Relaxed structures: ScTaFe4

In ScTaFe4, the spins of the Fe atoms were started parallel, alternating in sign from one plane of Fe to the next, or absent. The atoms, the lattice and the sizes of the moments relaxed in each state.

ScTaFe4 (P-6m2), no spin, relaxed in PBEsol (VASP):
{"group": "P-6m2", "cell": {"a": 4.719, "c": 7.776}, "sites": [["Fe", "2g", 0, 0, 0.2497], ["Fe", "3j", 0.1721, 0.3441, 0], ["Fe", "3k", 0.3412, 0.1706, 0.5], ["Sc", "2i", "2/3", "1/3", 0.1838], ["Ta", "2h", "1/3", "2/3", 0.3169]]}
